Relaxed structures: La2YAl3O9

In La2YAl3O9, every Al atom was replaced by Sc or Ti. Each began in the structure of La2YAl3O9, and the atoms and the lattice relaxed within its symmetry.

La2YSc3O9 (P4/mmm), unstable to distortion according to a learned potential, relaxed in PBE:
{"group": "P4/mmm", "cell": {"a": 4.051, "c": 12.15}, "sites": [["La", "2h", 0.5, 0.5, 0.1682], ["O", "1b", 0, 0, 0.5], ["O", "2f", 0, 0.5, 0], ["O", "2g", 0, 0, 0.1678], ["O", "4i", 0, 0.5, 0.3381], ["Sc", "1a", 0, 0, 0], ["Sc", "2g", 0, 0, 0.3362], ["Y", "1d", 0.5, 0.5, 0.5]]}

La2YTi3O9 (P4/mmm), unstable to distortion according to a learned potential, relaxed in PBE:
{"group": "P4/mmm", "cell": {"a": 3.932, "c": 11.778}, "sites": [["La", "2h", 0.5, 0.5, 0.169], ["O", "1b", 0, 0, 0.5], ["O", "2f", 0, 0.5, 0], ["O", "2g", 0, 0, 0.1688], ["O", "4i", 0, 0.5, 0.34], ["Ti", "1a", 0, 0, 0], ["Ti", "2g", 0, 0, 0.3366], ["Y", "1d", 0.5, 0.5, 0.5]]}

La2YTi3O9 (P4/mmm), held on the lattice of La2YAl3O9, relaxed in r2SCAN:
{"group": "P4/mmm", "cell": {"a": 3.753, "c": 11.259}, "sites": [["La", "2h", 0.5, 0.5, 0.1692], ["O", "1b", 0, 0, 0.5], ["O", "2f", 0, 0.5, 0], ["O", "2g", 0, 0, 0.1688], ["O", "4i", 0, 0.5, 0.3414], ["Ti", "1a", 0, 0, 0], ["Ti", "2g", 0, 0, 0.3362], ["Y", "1d", 0.5, 0.5, 0.5]]}

La2YTi3O9 (P4/mmm), held on the lattice of La2YAl3O9, relaxed in PBE:
{"group": "P4/mmm", "cell": {"a": 3.78, "c": 11.34}, "sites": [["La", "2h", 0.5, 0.5, 0.1693], ["O", "1b", 0, 0, 0.5], ["O", "2f", 0, 0.5, 0], ["O", "2g", 0, 0, 0.1686], ["O", "4i", 0, 0.5, 0.3408], ["Ti", "1a", 0, 0, 0], ["Ti", "2g", 0, 0, 0.336], ["Y", "1d", 0.5, 0.5, 0.5]]}
